Relaxed structures: Cu2FeSn

Hydrostatic pressure was applied to Cu2FeSn. The atoms and the lattice relaxed at each pressure.

Cu2FeSn (Amm2), at 2 GPa, spin-polarized, relaxed in PBE (VASP):
{"group": "Amm2", "cell": {"a": 4.379, "b": 5.389, "c": 9.58}, "sites": [["Cu", "2a", 0, 0, 0.8448], ["Cu", "2b", 0.5, 0, 0.1529], ["Cu", "4e", 0.5, 0.2334, 0.9217], ["Fe", "4d", 0, 0.2432, 0.0813], ["Sn", "2a", 0, 0, 0.3325], ["Sn", "2b", 0.5, 0, 0.6639]]}

Cu2FeSn (Amm2), at 4 GPa, spin-polarized, relaxed in PBE (VASP):
{"group": "Amm2", "cell": {"a": 4.36, "b": 5.366, "c": 9.505}, "sites": [["Cu", "2a", 0, 0, 0.8443], ["Cu", "2b", 0.5, 0, 0.1536], ["Cu", "4e", 0.5, 0.2335, 0.9213], ["Fe", "4d", 0, 0.2434, 0.0815], ["Sn", "2a", 0, 0, 0.3328], ["Sn", "2b", 0.5, 0, 0.6636]]}

Cu2FeSn (Amm2), at 6 GPa, spin-polarized, relaxed in PBE (VASP):
{"group": "Amm2", "cell": {"a": 4.342, "b": 5.344, "c": 9.442}, "sites": [["Cu", "2a", 0, 0, 0.844], ["Cu", "2b", 0.5, 0, 0.1541], ["Cu", "4e", 0.5, 0.2338, 0.921], ["Fe", "4d", 0, 0.2439, 0.0817], ["Sn", "2a", 0, 0, 0.333], ["Sn", "2b", 0.5, 0, 0.6634]]}
